Relaxed structures: Sr3MgV2O9

In Sr3MgV2O9, one V atom in 6 was replaced by Si or Mo. All runs used one cell of 45 atoms, in which the atoms and the lattice relaxed.

Sr3MgV2O9 (P-3m1), relaxed in r2SCAN:
{"group": "P-3m1", "cell": {"a": 5.466, "c": 6.717}, "sites": [["Mg", "1b", 0, 0, 0.5], ["O", "3e", 0, 0.5, 0], ["O", "6i", 0.1737, 0.3474, 0.3225], ["Sr", "1a", 0, 0, 0], ["Sr", "2d", "1/3", "2/3", 0.6815], ["V", "2d", "1/3", "2/3", 0.182]]}

Sr3MgV2O9 (P-3m1), relaxed in PBEsol:
{"group": "P-3m1", "cell": {"a": 5.444, "c": 6.696}, "sites": [["Mg", "1b", 0, 0, 0.5], ["O", "3e", 0, 0.5, 0], ["O", "6i", 0.1732, 0.3464, 0.3223], ["Sr", "1a", 0, 0, 0], ["Sr", "2d", "1/3", "2/3", 0.6818], ["V", "2d", "1/3", "2/3", 0.1814]]}

Si substituting for V in Sr3MgV2O9 (P-3m1), 1 in 6, spin-polarized, relaxed in r2SCAN:
{"group": "R3", "cell": {"a": 9.445, "c": 20.071}, "sites": [["Mg", "9b", 0.0044, 0.6681, 0.1653], ["O", "9b", 0.0013, 0.8412, 0.7742], ["O", "9b", 0.0014, 0.169, 0.9997], ["O", "9b", 0.0024, 0.4943, 0.8936], ["O", "9b", 0.1556, 0.1551, 0.4403], ["O", "9b", 0.157, 0, 0.3368], ["O", "9b", 0.1593, 0.3346, 0.5582], ["O", "9b", 0.1598, 0.1592, 0.1073], ["O", "9b", 0.1618, 0.3348, 0.8935], ["O", "9b", 0.1655, 0.4978, 0.3331], ["Si", "3a", 0, 0, 0.3909], ["Sr", "3a", 0, 0, 0.2289], ["Sr", "3a", 0, 0, 0.5543], ["Sr", "3a", 0, 0, 0.8931], ["Sr", "9b", 0.0004, 0.3278, 0.439], ["Sr", "9b", 0.001, 0.6694, 0.3343], ["V", "3a", 0, 0, 0.062], ["V", "3a", 0, 0, 0.7275], ["V", "9b", 0.0037, 0.3344, 0.6057]]}

Si substituting for V in Sr3MgV2O9 (P-3m1), 1 in 6, spin-polarized, relaxed in PBEsol:
{"group": "R3", "cell": {"a": 9.4, "c": 20.019}, "sites": [["Mg", "9b", 0.0042, 0.6674, 0.832], ["O", "9b", 0, 0.1584, 0.0026], ["O", "9b", 0.0009, 0.8405, 0.441], ["O", "9b", 0.0018, 0.1688, 0.6665], ["O", "9b", 0.0021, 0.4948, 0.5602], ["O", "9b", 0.156, 0.1556, 0.1067], ["O", "9b", 0.1593, 0.3344, 0.2253], ["O", "9b", 0.1604, 0.1599, 0.774], ["O", "9b", 0.1625, 0.3349, 0.56], ["O", "9b", 0.1659, 0.4981, 0], ["Si", "3a", 0, 0, 0.0572], ["Sr", "3a", 0, 0, 0.2219], ["Sr", "3a", 0, 0, 0.5597], ["Sr", "3a", 0, 0, 0.8943], ["Sr", "9b", 0.0004, 0.3273, 0.1062], ["Sr", "9b", 0.001, 0.6697, 0.0007], ["V", "3a", 0, 0, 0.3939], ["V", "3a", 0, 0, 0.7282], ["V", "9b", 0.0021, 0.3345, 0.273]]}

Mo substituting for V in Sr3MgV2O9 (P-3m1), 1 in 6, spin-polarized, relaxed in r2SCAN:
{"group": "R3", "cell": {"a": 9.514, "c": 20.224}, "sites": [["Mg", "9b", 0.0037, 0.6678, 0.5003], ["Mo", "3a", 0, 0, 0.0569], ["O", "9b", 0.0006, 0.8405, 0.4405], ["O", "9b", 0.001, 0.1689, 0.3325], ["O", "9b", 0.0019, 0.4936, 0.5604], ["O", "9b", 0.1593, 0.3342, 0.5597], ["O", "9b", 0.1594, 0.1591, 0.7739], ["O", "9b", 0.162, 0.3341, 0.2247], ["O", "9b", 0.1633, 0.1619, 0.1104], ["O", "9b", 0.1652, 0.0002, 0.0019], ["O", "9b", 0.1657, 0.499, 0.3327], ["Sr", "3a", 0, 0, 0.2261], ["Sr", "3a", 0, 0, 0.5594], ["Sr", "3a", 0, 0, 0.8893], ["Sr", "9b", 0.0037, 0.6697, 0.333], ["Sr", "9b", 0.0043, 0.3336, 0.4408], ["V", "3a", 0, 0, 0.3942], ["V", "3a", 0, 0, 0.7263], ["V", "9b", 0.001, 0.3411, 0.9386]]}

Mo substituting for V in Sr3MgV2O9 (P-3m1), 1 in 6, spin-polarized, relaxed in PBEsol:
{"group": "R3", "cell": {"a": 9.473, "c": 20.154}, "sites": [["Mg", "9b", 0.0035, 0.6679, 0.8337], ["Mo", "3a", 0, 0, 0.39], ["O", "9b", 0.0007, 0.8401, 0.7739], ["O", "9b", 0.0011, 0.1685, 0.6661], ["O", "9b", 0.0017, 0.4941, 0.8937], ["O", "9b", 0.1596, 0.3342, 0.8931], ["O", "9b", 0.1598, 0.1594, 0.1073], ["O", "9b", 0.1622, 0.334, 0.5581], ["O", "9b", 0.1637, 0.1623, 0.4435], ["O", "9b", 0.1661, 0.4992, 0.6662], ["O", "9b", 0.1661, 0.0001, 0.3348], ["Sr", "3a", 0, 0, 0.2223], ["Sr", "3a", 0, 0, 0.5595], ["Sr", "3a", 0, 0, 0.8927], ["Sr", "9b", 0.0042, 0.6703, 0.6664], ["Sr", "9b", 0.0045, 0.3336, 0.774], ["V", "3a", 0, 0, 0.0592], ["V", "3a", 0, 0, 0.7271], ["V", "9b", 0.001, 0.3403, 0.2723]]}
